Relaxed structures: Al3B5N8

Hydrostatic pressure was applied to Al3B5N8. The atoms and the lattice relaxed at each pressure.

Al3B5N8 (Amm2), unstable to distortion according to a learned potential, relaxed in rev-vdW-DF2 (Quantum ESPRESSO):
{"group": "Amm2", "cell": {"a": 2.68, "b": 13.633, "c": 9.557}, "sites": [["Al", "2b", 0.5, 0, 0.5804], ["Al", "4e", 0.5, 0.2146, 0.6705], ["B", "2a", 0, 0, 0.3143], ["B", "2a", 0, 0, 0.8548], ["B", "2b", 0.5, 0, 0.0844], ["B", "4d", 0, 0.2276, 0.416], ["N", "2a", 0, 0, 0.1596], ["N", "2a", 0, 0, 0.7039], ["N", "2b", 0.5, 0, 0.3877], ["N", "2b", 0.5, 0, 0.9317], ["N", "4d", 0, 0.1943, 0.558], ["N", "4e", 0.5, 0.2444, 0.3472]]}

Al3B5N8 (Amm2), unstable to distortion according to a learned potential, relaxed in PBEsol+D3(BJ) (VASP):
{"group": "Amm2", "cell": {"a": 2.647, "b": 12.963, "c": 9.526}, "sites": [["Al", "2b", 0.5, 0, 0.5728], ["Al", "4e", 0.5, 0.2022, 0.6772], ["B", "2a", 0, 0, 0.3088], ["B", "2a", 0, 0, 0.8531], ["B", "2b", 0.5, 0, 0.0808], ["B", "4d", 0, 0.2299, 0.42], ["N", "2a", 0, 0, 0.1549], ["N", "2a", 0, 0, 0.702], ["N", "2b", 0.5, 0, 0.3811], ["N", "2b", 0.5, 0, 0.9287], ["N", "4d", 0, 0.1875, 0.559], ["N", "4e", 0.5, 0.2497, 0.8526]]}

Al3B5N8 (Amm2), unstable to distortion according to a learned potential, relaxed in r2SCAN+rVV10 (VASP):
{"group": "Amm2", "cell": {"a": 2.667, "b": 13.709, "c": 9.498}, "sites": [["Al", "2b", 0.5, 0, 0.5823], ["Al", "4e", 0.5, 0.2176, 0.6687], ["B", "2a", 0, 0, 0.316], ["B", "2a", 0, 0, 0.8552], ["B", "2b", 0.5, 0, 0.0856], ["B", "4d", 0, 0.2267, 0.4148], ["N", "2a", 0, 0, 0.1611], ["N", "2a", 0, 0, 0.7041], ["N", "2b", 0.5, 0, 0.3899], ["N", "2b", 0.5, 0, 0.9326], ["N", "4d", 0, 0.1961, 0.5579], ["N", "4e", 0.5, 0.2425, 0.3453]]}

Al3B5N8 (Amm2), at 2 GPa, relaxed in r2SCAN+D3(BJ) (VASP):
{"group": "Amm2", "cell": {"a": 2.652, "b": 13.037, "c": 9.51}, "sites": [["Al", "2b", 0.5, 0, 0.5805], ["Al", "4e", 0.5, 0.2159, 0.6697], ["B", "2a", 0, 0, 0.3151], ["B", "2a", 0, 0, 0.8554], ["B", "2b", 0.5, 0, 0.0849], ["B", "4d", 0, 0.2287, 0.4154], ["N", "2a", 0, 0, 0.1604], ["N", "2a", 0, 0, 0.7047], ["N", "2b", 0.5, 0, 0.3885], ["N", "2b", 0.5, 0, 0.9326], ["N", "4d", 0, 0.1954, 0.5575], ["N", "4e", 0.5, 0.2452, 0.3464]]}

Al3B5N8 (Amm2), at 2 GPa, relaxed in rev-vdW-DF2 (Quantum ESPRESSO):
{"group": "Amm2", "cell": {"a": 2.665, "b": 12.93, "c": 9.584}, "sites": [["Al", "2b", 0.5, 0, 0.5785], ["Al", "4e", 0.5, 0.2132, 0.6715], ["B", "2a", 0, 0, 0.3132], ["B", "2a", 0, 0, 0.8551], ["B", "2b", 0.5, 0, 0.0838], ["B", "4d", 0, 0.2293, 0.4165], ["N", "2a", 0, 0, 0.1589], ["N", "2a", 0, 0, 0.7047], ["N", "2b", 0.5, 0, 0.3861], ["N", "2b", 0.5, 0, 0.9319], ["N", "4d", 0, 0.1935, 0.5577], ["N", "4e", 0.5, 0.2465, 0.3482]]}

Al3B5N8 (Amm2), at 2 GPa, relaxed in PBEsol+D3(BJ) (VASP):
{"group": "Amm2", "cell": {"a": 2.631, "b": 12.431, "c": 9.555}, "sites": [["Al", "2b", 0.5, 0, 0.57], ["Al", "4e", 0.5, 0.1993, 0.6791], ["B", "2a", 0, 0, 0.3073], ["B", "2a", 0, 0, 0.8538], ["B", "2b", 0.5, 0, 0.0802], ["B", "4d", 0, 0.2301, 0.4206], ["N", "2a", 0, 0, 0.154], ["N", "2a", 0, 0, 0.7031], ["N", "2b", 0.5, 0, 0.379], ["N", "2b", 0.5, 0, 0.9289], ["N", "4d", 0, 0.1854, 0.5589], ["N", "4e", 0.5, 0.249, 0.8533]]}

Al3B5N8 (Amm2), at 2 GPa, relaxed in r2SCAN+rVV10 (VASP):
{"group": "Amm2", "cell": {"a": 2.655, "b": 13.012, "c": 9.523}, "sites": [["Al", "2b", 0.5, 0, 0.5813], ["Al", "4e", 0.5, 0.2172, 0.6688], ["B", "2a", 0, 0, 0.3158], ["B", "2a", 0, 0, 0.8559], ["B", "2b", 0.5, 0, 0.0855], ["B", "4d", 0, 0.2285, 0.4147], ["N", "2a", 0, 0, 0.1611], ["N", "2a", 0, 0, 0.7053], ["N", "2b", 0.5, 0, 0.3892], ["N", "2b", 0.5, 0, 0.9332], ["N", "4d", 0, 0.1957, 0.5571], ["N", "4e", 0.5, 0.2445, 0.3457]]}

Al3B5N8 (Amm2), at 4 GPa, relaxed in r2SCAN+D3(BJ) (VASP):
{"group": "Amm2", "cell": {"a": 2.64, "b": 12.562, "c": 9.527}, "sites": [["Al", "2b", 0.5, 0, 0.5794], ["Al", "4e", 0.5, 0.2156, 0.6702], ["B", "2a", 0, 0, 0.3146], ["B", "2a", 0, 0, 0.8558], ["B", "2b", 0.5, 0, 0.0846], ["B", "4d", 0, 0.23, 0.4155], ["N", "2a", 0, 0, 0.1602], ["N", "2a", 0, 0, 0.7054], ["N", "2b", 0.5, 0, 0.3877], ["N", "2b", 0.5, 0, 0.933], ["N", "4d", 0, 0.1951, 0.5571], ["N", "4e", 0.5, 0.2465, 0.3468]]}

Al3B5N8 (Amm2), at 4 GPa, relaxed in rev-vdW-DF2 (Quantum ESPRESSO):
{"group": "Amm2", "cell": {"a": 2.653, "b": 12.469, "c": 9.603}, "sites": [["Al", "2b", 0.5, 0, 0.5771], ["Al", "4e", 0.5, 0.2128, 0.6721], ["B", "2a", 0, 0, 0.3127], ["B", "2a", 0, 0, 0.8556], ["B", "2b", 0.5, 0, 0.0835], ["B", "4d", 0, 0.2304, 0.4167], ["N", "2a", 0, 0, 0.1587], ["N", "2a", 0, 0, 0.7055], ["N", "2b", 0.5, 0, 0.3852], ["N", "2b", 0.5, 0, 0.9323], ["N", "4d", 0, 0.1931, 0.5573], ["N", "4e", 0.5, 0.2477, 0.3487]]}

Al3B5N8 (Amm2), at 4 GPa, relaxed in PBEsol+D3(BJ) (VASP):
{"group": "Amm2", "cell": {"a": 2.617, "b": 12.054, "c": 9.578}, "sites": [["Al", "2b", 0.5, 0, 0.5675], ["Al", "4e", 0.5, 0.1969, 0.6805], ["B", "2a", 0, 0, 0.3059], ["B", "2a", 0, 0, 0.8546], ["B", "2b", 0.5, 0, 0.0798], ["B", "4d", 0, 0.2303, 0.421], ["N", "2a", 0, 0, 0.1533], ["N", "2a", 0, 0, 0.7041], ["N", "2b", 0.5, 0, 0.3773], ["N", "2b", 0.5, 0, 0.9293], ["N", "4d", 0, 0.1837, 0.5587], ["N", "4e", 0.5, 0.2485, 0.8539]]}

Al3B5N8 (Amm2), at 4 GPa, relaxed in r2SCAN+rVV10 (VASP):
{"group": "Amm2", "cell": {"a": 2.644, "b": 12.545, "c": 9.54}, "sites": [["Al", "2b", 0.5, 0, 0.5802], ["Al", "4e", 0.5, 0.2171, 0.6692], ["B", "2a", 0, 0, 0.3154], ["B", "2a", 0, 0, 0.8562], ["B", "2b", 0.5, 0, 0.0852], ["B", "4d", 0, 0.2299, 0.4149], ["N", "2a", 0, 0, 0.1609], ["N", "2a", 0, 0, 0.706], ["N", "2b", 0.5, 0, 0.3885], ["N", "2b", 0.5, 0, 0.9336], ["N", "4d", 0, 0.1957, 0.5567], ["N", "4e", 0.5, 0.246, 0.3462]]}

Al3B5N8 (Amm2), at 6 GPa, relaxed in r2SCAN+D3(BJ) (VASP):
{"group": "Amm2", "cell": {"a": 2.63, "b": 12.205, "c": 9.539}, "sites": [["Al", "2b", 0.5, 0, 0.5784], ["Al", "4e", 0.5, 0.2154, 0.6706], ["B", "2a", 0, 0, 0.3142], ["B", "2a", 0, 0, 0.8561], ["B", "2b", 0.5, 0, 0.0844], ["B", "4d", 0, 0.2309, 0.4156], ["N", "2a", 0, 0, 0.16], ["N", "2a", 0, 0, 0.7061], ["N", "2b", 0.5, 0, 0.387], ["N", "2b", 0.5, 0, 0.9333], ["N", "4d", 0, 0.1949, 0.5568], ["N", "4e", 0.5, 0.2476, 0.3472]]}

Al3B5N8 (Amm2), at 6 GPa, relaxed in rev-vdW-DF2 (Quantum ESPRESSO):
{"group": "Amm2", "cell": {"a": 2.642, "b": 12.12, "c": 9.617}, "sites": [["Al", "2b", 0.5, 0, 0.5761], ["Al", "4e", 0.5, 0.2127, 0.6725], ["B", "2a", 0, 0, 0.3123], ["B", "2a", 0, 0, 0.856], ["B", "2b", 0.5, 0, 0.0834], ["B", "4d", 0, 0.2311, 0.4167], ["N", "2a", 0, 0, 0.1586], ["N", "2a", 0, 0, 0.7063], ["N", "2b", 0.5, 0, 0.3845], ["N", "2b", 0.5, 0, 0.9327], ["N", "4d", 0, 0.1928, 0.557], ["N", "4e", 0.5, 0.2484, 0.3489]]}

Al3B5N8 (Amm2), at 6 GPa, relaxed in PBEsol+D3(BJ) (VASP):
{"group": "Amm2", "cell": {"a": 2.605, "b": 11.759, "c": 9.6}, "sites": [["Al", "2b", 0.5, 0, 0.5652], ["Al", "4e", 0.5, 0.1947, 0.6819], ["B", "2a", 0, 0, 0.3048], ["B", "2a", 0, 0, 0.8553], ["B", "2b", 0.5, 0, 0.0795], ["B", "4d", 0, 0.2304, 0.4213], ["N", "2a", 0, 0, 0.1527], ["N", "2a", 0, 0, 0.7052], ["N", "2b", 0.5, 0, 0.3757], ["N", "2b", 0.5, 0, 0.9298], ["N", "4d", 0, 0.1821, 0.5585], ["N", "4e", 0.5, 0.2481, 0.8543]]}

Al3B5N8 (Amm2), at 6 GPa, relaxed in r2SCAN+rVV10 (VASP):
{"group": "Amm2", "cell": {"a": 2.634, "b": 12.193, "c": 9.552}, "sites": [["Al", "2b", 0.5, 0, 0.5795], ["Al", "4e", 0.5, 0.2175, 0.6694], ["B", "2a", 0, 0, 0.3152], ["B", "2a", 0, 0, 0.8566], ["B", "2b", 0.5, 0, 0.0851], ["B", "4d", 0, 0.2309, 0.4149], ["N", "2a", 0, 0, 0.1609], ["N", "2a", 0, 0, 0.7067], ["N", "2b", 0.5, 0, 0.388], ["N", "2b", 0.5, 0, 0.934], ["N", "4d", 0, 0.1957, 0.5564], ["N", "4e", 0.5, 0.247, 0.3464]]}
